Crystal record: IrGa2O6 (Pnnm)

The starting structure is a calculated one from the Alexandria database (agm005648290).

How was it computed?
Our DFT code relaxed the cell in r2SCAN, with our DFT code's soft PAW datasets, plane waves to 500 eV, Gaussian smearing of 0.1 eV. That geometry also served for the hybrid HSE06 (our DFT code). A copy was also relaxed with PBEsol (our DFT code).

Computing times, on virtual CPUs of a shared AMD EPYC server
Method | k-points | One run
r2SCAN (our DFT code) | 7×6×4 | 1.7 min on 1 CPU
r2SCAN (VASP) | 7×6×4 | not given
PBEsol (our DFT code) | 7×6×4 | 59 s on 1 CPU
r2SCAN+D3(BJ) (our DFT code) | 7×6×4 | 58 s on 1 CPU
HSE06 (our DFT code) | 7×6×4 | 1.8 min on 8 CPUs
HSEsol+SOC (our DFT code) | 7×6×4 | 3.7 min on 16 CPUs
One run is the wall time to compute the 18-atom cell from scratch, at fixed geometry with those k-points, plus any analysis of its bands, orbitals and charges, which differs between methods.

HSE06 tends to make a metal's bands too wide and its moments too large, so a GGA is often nearer to measurement. The density of states is a broadened average over interpolated bands, and can be 20% or more from the value at the Fermi level itself.

Where are the atoms?
The crystal is orthorhombic (Pnnm). Its primitive cell in fractional coordinates:
a, b, c = 4.498, 5.146, 8.318 Å; α, β, γ = 90°, 90°, 90°
O 0.2043 0.1674 0
O 0.7957 0.8326 0
O 0.7043 0.3326 0.5
O 0.2957 0.6674 0.5
O 0.231 0.6656 0.1636
O 0.769 0.3344 0.8364
O 0.769 0.3344 0.1636
O 0.231 0.6656 0.8364
O 0.731 0.8344 0.3364
O 0.269 0.1656 0.6636
O 0.269 0.1656 0.3364
O 0.731 0.8344 0.6636
Ga 0 0 0.1884
Ga 0 0 0.8116
Ga 0.5 0.5 0.3116
Ga 0.5 0.5 0.6884
Ir 0 0.5 0
Ir 0.5 0 0.5

What does the calculation predict?
Property | r2SCAN | HSE06 | PBEsol
Formation energy (eV/atom) | −1.360 | n/a | −1.295
Volume per atom (Å³) | 10.70 | n/a | 10.75
Bulk modulus (GPa) | n/a | n/a | 135
Density of states within 0.4 eV of E_F (states/eV per atom) | 0.44 | 0.16 | 0.48

It has no band gap in r2SCAN, and the states at the Fermi level are mainly O p and Ir d. It has none in HSE06 or HSEsol+SOC either. The machine-learned potential MACE-MPA-0 disagrees on the bulk modulus, giving 97 GPa.

What is known of its stability?
At 0 K, PBEsol finds no imaginary vibration at the zone centre.